Relaxed structures: SrYCuS3

In SrYCuS3, every Cu atom was replaced by Ag or Au. Each began in the structure of SrYCuS3, and the atoms and the lattice relaxed within its symmetry.

SrYCuS3 (Cmcm), relaxed in vdW-DF-cx (SIESTA):
{"group": "Cmcm", "cell": {"a": 3.92, "b": 12.849, "c": 10.086}, "sites": [["Cu", "4c", 0, 0.4717, 0.25], ["S", "4c", 0, 0.0765, 0.25], ["S", "8f", 0, 0.3607, 0.0655], ["Sr", "4c", 0, 0.2512, 0.75], ["Y", "4a", 0, 0, 0]]}

SrYAgS3 (Cmcm), relaxed in PBEsol (our DFT code):
{"group": "Cmcm", "cell": {"a": 3.988, "b": 13.08, "c": 10.162}, "sites": [["Ag", "4c", 0, 0.4728, 0.25], ["S", "4c", 0, 0.0875, 0.25], ["S", "8f", 0, 0.36, 0.0559], ["Sr", "4c", 0, 0.2487, 0.75], ["Y", "4a", 0, 0, 0]]}

SrYAuS3 (Cmcm), relaxed in vdW-DF-cx (SIESTA):
{"group": "Cmcm", "cell": {"a": 3.996, "b": 13.131, "c": 10.159}, "sites": [["Au", "4c", 0, 0.4674, 0.25], ["S", "4c", 0, 0.0891, 0.25], ["S", "8f", 0, 0.357, 0.0505], ["Sr", "4c", 0, 0.2462, 0.75], ["Y", "4a", 0, 0, 0]]}
